Relaxed structures: CrTi2ZrN4

One point defect at a time was put into CrTi2ZrN4: Ti vacancy; Cr vacancy; Zr vacancy. The perfect cell has 32 atoms. Its lattice was held, and the atoms relaxed.

CrTi2ZrN4 (I4/mmm), spin-polarized, relaxed in r2SCAN (VASP):
{"group": "I4/mmm", "cell": {"a": 4.35, "c": 8.615}, "sites": [["Cr", "2b", 0, 0, 0.5], ["N", "4c", 0, 0.5, 0], ["N", "4e", 0, 0, 0.259], ["Ti", "4d", 0, 0.5, 0.25], ["Zr", "2a", 0, 0, 0]]}

CrTi2ZrN4 (I4/mmm), spin-polarized, relaxed in PBEsol (Quantum ESPRESSO):
{"group": "I4/mmm", "cell": {"a": 4.312, "c": 8.47}, "sites": [["Cr", "2b", 0, 0, 0.5], ["N", "4c", 0, 0.5, 0], ["N", "4e", 0, 0, 0.2591], ["Ti", "4d", 0, 0.5, 0.25], ["Zr", "2a", 0, 0, 0]]}

A neutral Ti vacancy in CrTi2ZrN4 (I4/mmm), 32-atom cell, spin-polarized, relaxed in r2SCAN (VASP):
{"group": "I-42m", "cell": {"a": 6.152, "c": 17.231}, "sites": [["Cr", "8i", 0.2497, 0.2497, 0.1223], ["N", "4e", 0, 0, 0.1241], ["N", "4e", 0, 0, 0.3638], ["N", "8h", 0, 0.5, 0.1244], ["N", "8i", 0.2394, 0.2394, 0.0036], ["N", "8i", 0.2494, 0.2494, 0.2469], ["Ti", "2a", 0, 0, 0], ["Ti", "4c", 0, 0.5, 0], ["Ti", "4d", 0, 0.5, 0.25], ["Ti", "4e", 0, 0, 0.2468], ["Zr", "8i", 0.2415, 0.2415, 0.379]]}

A neutral Ti vacancy in CrTi2ZrN4 (I4/mmm), 32-atom cell, spin-polarized, relaxed in PBEsol (Quantum ESPRESSO):
{"group": "I-42m", "cell": {"a": 6.098, "c": 16.94}, "sites": [["Cr", "8i", 0.2486, 0.2486, 0.1217], ["N", "4e", 0, 0, 0.1239], ["N", "4e", 0, 0, 0.3651], ["N", "8h", 0, 0.5, 0.1248], ["N", "8i", 0.242, 0.242, 0.0045], ["N", "8i", 0.2497, 0.2497, 0.2468], ["Ti", "2a", 0, 0, 0], ["Ti", "4c", 0, 0.5, 0], ["Ti", "4d", 0, 0.5, 0.25], ["Ti", "4e", 0, 0, 0.2466], ["Zr", "8i", 0.2417, 0.2417, 0.379]]}

A neutral Cr vacancy in CrTi2ZrN4 (I4/mmm), 32-atom cell, spin-polarized, relaxed in r2SCAN (VASP):
{"group": "I4/mmm", "cell": {"a": 6.152, "c": 17.231}, "sites": [["Cr", "2a", 0, 0, 0], ["Cr", "4d", 0, 0.5, 0.25], ["N", "4e", 0, 0, 0.1205], ["N", "4e", 0, 0, 0.3741], ["N", "8f", 0.25, 0.25, 0.25], ["N", "8g", 0, 0.5, 0.1288], ["N", "8h", 0.2401, 0.2401, 0], ["Ti", "16m", 0.241, 0.241, 0.3805], ["Zr", "4c", 0, 0.5, 0], ["Zr", "4e", 0, 0, 0.2451]]}

A neutral Cr vacancy in CrTi2ZrN4 (I4/mmm), 32-atom cell, spin-polarized, relaxed in PBEsol (Quantum ESPRESSO):
{"group": "I4/mmm", "cell": {"a": 6.098, "c": 16.94}, "sites": [["Cr", "2a", 0, 0, 0], ["Cr", "4d", 0, 0.5, 0.25], ["N", "4e", 0, 0, 0.1195], ["N", "4e", 0, 0, 0.3752], ["N", "8f", 0.25, 0.25, 0.25], ["N", "8g", 0, 0.5, 0.1292], ["N", "8h", 0.2402, 0.2402, 0], ["Ti", "16m", 0.243, 0.243, 0.3786], ["Zr", "4c", 0, 0.5, 0], ["Zr", "4e", 0, 0, 0.2458]]}

A neutral Zr vacancy in CrTi2ZrN4 (I4/mmm), 32-atom cell, spin-polarized, relaxed in r2SCAN (VASP):
{"group": "I4/mmm", "cell": {"a": 6.152, "c": 17.231}, "sites": [["Cr", "4c", 0, 0.5, 0], ["Cr", "4e", 0, 0, 0.254], ["N", "4e", 0, 0, 0.1298], ["N", "4e", 0, 0, 0.3746], ["N", "8f", 0.25, 0.25, 0.25], ["N", "8g", 0, 0.5, 0.121], ["N", "8h", 0.2499, 0.2499, 0], ["Ti", "16m", 0.2368, 0.2368, 0.1169], ["Zr", "2b", 0, 0, 0.5], ["Zr", "4d", 0, 0.5, 0.25]]}

A neutral Zr vacancy in CrTi2ZrN4 (I4/mmm), 32-atom cell, spin-polarized, relaxed in PBEsol (Quantum ESPRESSO):
{"group": "I4/mmm", "cell": {"a": 6.098, "c": 16.94}, "sites": [["Cr", "4c", 0, 0.5, 0], ["Cr", "4e", 0, 0, 0.2534], ["N", "4e", 0, 0, 0.1291], ["N", "4e", 0, 0, 0.3735], ["N", "8f", 0.25, 0.25, 0.25], ["N", "8g", 0, 0.5, 0.1205], ["N", "8h", 0.2482, 0.2482, 0], ["Ti", "16m", 0.2382, 0.2382, 0.1179], ["Zr", "2b", 0, 0, 0.5], ["Zr", "4d", 0, 0.5, 0.25]]}
